Trigonal Mn3Co3B4O12 from first principles

The starting structure is that of Cd3Zn3B4O12 (R3), with Zn replaced by Co, and Cd replaced by Mn.

Method
VASP relaxed the atoms and the lattice in PBE+U, with PBE PAW potentials (B, O, Mn_pv, Co), a 520 eV cutoff, Gaussian smearing of 0.05 eV, U = 3.9 eV on Mn d, U = 3.32 eV on Co d and 4×4×4 k-points along the computed cell's own vectors. r2SCAN was run once at that geometry, with no U, from the same starting spins. The spins are collinear and spin–orbit coupling is left out, so no moment has an orbital part. An atom's moment is the part within a sphere round it, so the atoms' moments needn't add up to the cell's. In a test, such moments on V to Ni lay typically 0.2 to 0.4 μB from measured ordered moments. In a test, a search of spin orders like the one below ended with antiparallel spins for three in four known antiferromagnets, and with parallel ones for seven in eight ferromagnets.

Computing times, on virtual CPUs of a shared server
Method | k-points | Work | Runs | Total CPU time
PBE+U (VASP) | 4×4×4 | 1 cell of 22 atoms, relaxed | 6 | 2.5 h
r2SCAN (VASP) | 4×4×4 | 1 cell of 22 atoms, fixed geometry | 1 | 35 min
A total includes any relaxation, mostly from another method's geometry, and further runs for band edges, spin states, other properties or references, whose cells and meshes can differ.

The PBE+U formation energy is against the pure elements, each relaxed by the same method but with no U on Mn or Co. It includes the fitted corrections of Wang et al. (2021) that the Materials Project uses: −0.687 eV for each O, −1.668 eV for each Mn and −1.638 eV for each Co. In a test on known compounds, such values lay typically 0.05 eV per atom from measured enthalpies, and over 0.18 in one case of ten. It doesn't show whether the crystal is stable against other compounds.

Structure
The crystal is trigonal, R3 (No. 146, hexagonal axes), with a = 8.366 Å, c = 12.568 Å. These and the sites are of the conventional cell, and the computed one has 22 atoms.

Element | Site | Position | Spin moment in PBE+U (μB) | Spin moment in r2SCAN (μB)
B | 3a | 0, 0, 0.8953 | 0.00 | 0.01
B | 3a | 0, 0, 0.4040 | 0.00 | 0.01
B | 3a | 0, 0, 0.6410 | 0.00 | 0.00
B | 3a | 0, 0, 0.1485 | 0.00 | 0.01
O | 9b | 0.5615, 0.1420, 0.2307 | −0.02 | −0.02
O | 9b | 0.1907, 0.1102, 0.4052 | −0.03 | −0.03
O | 9b | 0.1907, 0.1114, 0.6418 | −0.02 | −0.01
O | 9b | 0.1916, 0.0963, 0.1474 | −0.02 | −0.02
Mn | 9b | 0.3135, 0.0164, 0.0248 | 4.61 | 4.51
Co | 9b | 0.3243, 0.3610, 0.1881 | −2.70 | −2.64

Results
Net spin moment of the 22-atom cell: PBE+U gives 6.00 μB, r2SCAN gives 6.00 μB
Formation energy: PBE+U gives −2.206 eV/atom
Volume: PBE+U gives 11.54 Å³ per atom

In PBE+U the state given has antiparallel spins that don't cancel, and a gap at the computed k-points. Its spins started with sizes of 5 μB on Mn and 4 μB on Co. The crystal was first relaxed from a start with parallel spins, and two other patterns of signs were then tried at that geometry. The lower lay 29 meV per atom of Co or Mn below the first state, so it was relaxed in its turn and is the one given. The first had parallel spins, with a net moment of 24.00 μB for this cell. An order that wasn't tried may lie lower. The relaxation kept the symmetry of the atoms and their starting spins. Any distortions of under 0.02 Å were then averaged out.